DyCo2As2 (P3221)

The starting structure is that of EuIr2P2 (P3221), with Eu replaced by Dy, Ir replaced by Co, and P replaced by As.

VASP relaxed the atoms and the lattice in PBE, with PBE PAW potentials (Co, As, Dy_3), a 520 eV cutoff, Gaussian smearing of 0.1 eV and 5×5×4 k-points along the computed cell's own vectors. The spins are collinear and spin–orbit coupling is left out, so no moment has an orbital part. An atom's moment is the part within a sphere round it, so the atoms' moments needn't add up to the cell's.

Computing times, on virtual CPUs of a shared server
Method | k-points | Work | Runs | Total CPU time
PBE (VASP) | 5×5×4 | 1 cell of 15 atoms, relaxed | 4 | 84 min
A total includes any relaxation, mostly from another method's geometry, and further runs for band edges, spin states, other properties or references, whose cells and meshes can differ.

The 4f electrons of Dy are frozen in the core, as in Dy³⁺, so no computed moment includes theirs. By Hund's rules the free ion has 10 μB, from spin and orbit together, and a crystal's field can lower that. The PBE formation energy is against the pure elements, each relaxed by the same method, and has no fitted corrections. In a test on known compounds, such values lay typically 0.05 eV per atom from measured enthalpies, and over 0.18 in one case of ten. It doesn't show whether the crystal is stable against other compounds.

The crystal is trigonal, P3221 (No. 154), with a = 6.601 Å, c = 6.860 Å. These and the sites are of the conventional cell, and the computed one has 15 atoms.

Element | Site | Position | Spin moment in PBE, without the 4f electrons of Dy (μB)
Co | 3b | 0.1239, 0, 0.1667 | 0.41
Co | 3a | 0, 0.5314, 1/3 | 0.20
As | 6c | 0.1065, 0.3453, 0.1196 | 0.00
Dy | 3b | 0.6112, 0, 0.1667 | 0.05

Property | Method and value
Net spin moment of the 15-atom cell, without the 4f electrons of Dy | PBE gives 2.03 μB
Formation energy | PBE gives −0.604 eV/atom
Volume | PBE gives 17.26 Å³ per atom

In PBE the state given has parallel spins, and no gap or one of under 0.1 eV. Its spins started with sizes of 2.5 μB on Co. The crystal was first relaxed from a start with parallel spins, and one other pattern of signs was then tried at that geometry. That ended with much the same moments as the first. An order that wasn't tried may lie lower. The relaxation kept the symmetry of the atoms and their starting spins. Any distortions of under 0.02 Å were then averaged out.